Relaxed structures: Ba2SnO4

In Ba2SnO4, one Ba atom in 10 was replaced by Na, Sc or Rb. All runs used one cell of 35 atoms, in which the atoms and the lattice relaxed.

Ba2SnO4 (I4/mmm), relaxed in r2SCANh:
{"group": "I4/mmm", "cell": {"a": 4.144, "c": 13.296}, "sites": [["Ba", "4e", 0, 0, 0.3538], ["O", "4c", 0, 0.5, 0], ["O", "4e", 0, 0, 0.1549], ["Sn", "2a", 0, 0, 0]]}

Na substituting for Ba in Ba2SnO4 (I4/mmm), 1 in 10, spin-polarized, relaxed in r2SCAN:
{"group": "I4", "cell": {"a": 9.291, "c": 13.248}, "sites": [["Ba", "2a", 0, 0, 0.843], ["Ba", "8c", 0.0984, 0.2964, 0.3479], ["Ba", "8c", 0.1023, 0.3008, 0.0531], ["Na", "2a", 0, 0, 0.571], ["O", "2a", 0, 0, 0.0441], ["O", "2a", 0, 0, 0.3549], ["O", "4b", 0, 0.5, 0.2038], ["O", "8c", 0.1, 0.8001, 0.2006], ["O", "8c", 0.1004, 0.2974, 0.8541], ["O", "8c", 0.1004, 0.7999, 0.6971], ["O", "8c", 0.102, 0.3134, 0.5441], ["Sn", "2a", 0, 0, 0.1993], ["Sn", "8c", 0.0991, 0.2984, 0.6982]]}

Na substituting for Ba in Ba2SnO4 (I4/mmm), 1 in 10, spin-polarized, relaxed in PBEsol:
{"group": "I4", "cell": {"a": 9.281, "c": 13.083}, "sites": [["Ba", "2a", 0, 0, 0.9578], ["Ba", "8c", 0.0991, 0.7031, 0.4525], ["Ba", "8c", 0.101, 0.6997, 0.7463], ["Na", "2a", 0, 0, 0.2366], ["O", "2a", 0, 0, 0.4416], ["O", "2a", 0, 0, 0.7571], ["O", "4b", 0, 0.5, 0.0943], ["O", "8c", 0.0998, 0.1999, 0.5986], ["O", "8c", 0.1008, 0.7046, 0.9439], ["O", "8c", 0.1008, 0.2009, 0.1037], ["O", "8c", 0.1025, 0.6839, 0.2578], ["Sn", "2a", 0, 0, 0.5994], ["Sn", "8c", 0.099, 0.7015, 0.1019]]}

Na substituting for Ba in Ba2SnO4 (I4/mmm), 1 in 10, spin-polarized, relaxed in r2SCAN+D3(BJ)-ATM:
{"group": "I4", "cell": {"a": 9.264, "c": 13.218}, "sites": [["Ba", "2a", 0, 0, 0.4434], ["Ba", "8c", 0.0985, 0.2966, 0.9481], ["Ba", "8c", 0.1024, 0.3006, 0.6529], ["Na", "2a", 0, 0, 0.1694], ["O", "2a", 0, 0, 0.6441], ["O", "2a", 0, 0, 0.9558], ["O", "4b", 0, 0.5, 0.304], ["O", "8c", 0.0999, 0.8, 0.8008], ["O", "8c", 0.1002, 0.2969, 0.4543], ["O", "8c", 0.1004, 0.7999, 0.2968], ["O", "8c", 0.102, 0.3133, 0.1439], ["Sn", "2a", 0, 0, 0.7996], ["Sn", "8c", 0.099, 0.2984, 0.2982]]}

Na substituting for Ba in Ba2SnO4 (I4/mmm), 1 in 10, spin-polarized, relaxed in r2SCANh:
{"group": "I4", "cell": {"a": 9.258, "c": 13.235}, "sites": [["Ba", "2a", 0, 0, 0.843], ["Ba", "8c", 0.0987, 0.2971, 0.3479], ["Ba", "8c", 0.1027, 0.3012, 0.053], ["Na", "2a", 0, 0, 0.5731], ["O", "2a", 0, 0, 0.0443], ["O", "2a", 0, 0, 0.3541], ["O", "4b", 0, 0.5, 0.2039], ["O", "8c", 0.0998, 0.8003, 0.2007], ["O", "8c", 0.1003, 0.8, 0.6969], ["O", "8c", 0.1007, 0.2973, 0.8536], ["O", "8c", 0.1027, 0.3138, 0.5445], ["Sn", "2a", 0, 0, 0.1988], ["Sn", "8c", 0.0991, 0.2984, 0.6982]]}

Sc substituting for Ba in Ba2SnO4 (I4/mmm), 1 in 10, relaxed in r2SCAN:
{"group": "I4", "cell": {"a": 9.336, "c": 13.249}, "sites": [["Ba", "2a", 0, 0, 0.445], ["Ba", "8c", 0.0965, 0.2936, 0.9511], ["Ba", "8c", 0.1028, 0.3009, 0.6494], ["O", "2a", 0, 0, 0.0453], ["O", "2a", 0, 0, 0.6394], ["O", "4b", 0, 0.5, 0.3123], ["O", "8c", 0.0913, 0.8167, 0.2732], ["O", "8c", 0.0971, 0.2821, 0.4501], ["O", "8c", 0.1045, 0.3319, 0.1417], ["O", "8c", 0.1083, 0.8016, 0.8058], ["Sc", "2a", 0, 0, 0.1887], ["Sn", "2a", 0, 0, 0.7915], ["Sn", "8c", 0.0991, 0.3019, 0.2951]]}

Sc substituting for Ba in Ba2SnO4 (I4/mmm), 1 in 10, relaxed in PBEsol:
{"group": "I4", "cell": {"a": 9.32, "c": 13.105}, "sites": [["Ba", "2a", 0, 0, 0.556], ["Ba", "8c", 0.0975, 0.7061, 0.0489], ["Ba", "8c", 0.102, 0.6995, 0.3503], ["O", "2a", 0, 0, 0.3628], ["O", "2a", 0, 0, 0.9587], ["O", "4b", 0, 0.5, 0.1842], ["O", "8c", 0.0911, 0.1829, 0.7296], ["O", "8c", 0.0979, 0.721, 0.5478], ["O", "8c", 0.1047, 0.6645, 0.8597], ["O", "8c", 0.1077, 0.1975, 0.192], ["Sc", "2a", 0, 0, 0.8135], ["Sn", "2a", 0, 0, 0.2086], ["Sn", "8c", 0.0991, 0.6982, 0.7046]]}

Sc substituting for Ba in Ba2SnO4 (I4/mmm), 1 in 10, relaxed in r2SCAN+D3(BJ)-ATM:
{"group": "I4", "cell": {"a": 9.309, "c": 13.217}, "sites": [["Ba", "2a", 0, 0, 0.8452], ["Ba", "8c", 0.0964, 0.2934, 0.3512], ["Ba", "8c", 0.1028, 0.3007, 0.0493], ["O", "2a", 0, 0, 0.0394], ["O", "2a", 0, 0, 0.4445], ["O", "4b", 0, 0.5, 0.2122], ["O", "8c", 0.0914, 0.8167, 0.6734], ["O", "8c", 0.0969, 0.2823, 0.8504], ["O", "8c", 0.1043, 0.3314, 0.5415], ["O", "8c", 0.1084, 0.8014, 0.2057], ["Sc", "2a", 0, 0, 0.5883], ["Sn", "2a", 0, 0, 0.192], ["Sn", "8c", 0.0989, 0.3018, 0.6952]]}

Rb substituting for Ba in Ba2SnO4 (I4/mmm), 1 in 10, spin-polarized, relaxed in r2SCAN:
{"group": "I4", "cell": {"a": 9.312, "c": 13.343}, "sites": [["Ba", "2a", 0, 0, 0.4433], ["Ba", "8c", 0.0985, 0.2975, 0.9468], ["Ba", "8c", 0.1016, 0.3019, 0.6539], ["O", "2a", 0, 0, 0.6424], ["O", "2a", 0, 0, 0.9478], ["O", "4b", 0, 0.5, 0.3046], ["O", "8c", 0.099, 0.7995, 0.7988], ["O", "8c", 0.1012, 0.313, 0.1459], ["O", "8c", 0.1026, 0.3001, 0.4548], ["O", "8c", 0.1027, 0.7951, 0.3029], ["Rb", "2a", 0, 0, 0.1508], ["Sn", "2a", 0, 0, 0.7959], ["Sn", "8c", 0.0994, 0.299, 0.2996]]}

Rb substituting for Ba in Ba2SnO4 (I4/mmm), 1 in 10, spin-polarized, relaxed in PBEsol:
{"group": "I4", "cell": {"a": 9.295, "c": 13.185}, "sites": [["Ba", "2a", 0, 0, 0.443], ["Ba", "8c", 0.0983, 0.2971, 0.9465], ["Ba", "8c", 0.1008, 0.3021, 0.654], ["O", "2a", 0, 0, 0.6402], ["O", "2a", 0, 0, 0.9494], ["O", "4b", 0, 0.5, 0.3054], ["O", "8c", 0.099, 0.7994, 0.7984], ["O", "8c", 0.1004, 0.3141, 0.1439], ["O", "8c", 0.1029, 0.7946, 0.3032], ["O", "8c", 0.103, 0.2999, 0.4568], ["Rb", "2a", 0, 0, 0.1513], ["Sn", "2a", 0, 0, 0.7957], ["Sn", "8c", 0.0994, 0.2991, 0.2996]]}

Rb substituting for Ba in Ba2SnO4 (I4/mmm), 1 in 10, spin-polarized, relaxed in r2SCAN+D3(BJ)-ATM:
{"group": "I4", "cell": {"a": 9.284, "c": 13.311}, "sites": [["Ba", "2a", 0, 0, 0.4436], ["Ba", "8c", 0.0985, 0.2974, 0.9471], ["Ba", "8c", 0.1017, 0.3017, 0.6536], ["O", "2a", 0, 0, 0.6422], ["O", "2a", 0, 0, 0.9482], ["O", "4b", 0, 0.5, 0.3045], ["O", "8c", 0.0989, 0.7994, 0.7988], ["O", "8c", 0.1011, 0.3129, 0.1456], ["O", "8c", 0.1023, 0.3002, 0.4551], ["O", "8c", 0.1027, 0.7952, 0.3028], ["Rb", "2a", 0, 0, 0.1507], ["Sn", "2a", 0, 0, 0.796], ["Sn", "8c", 0.0994, 0.299, 0.2996]]}
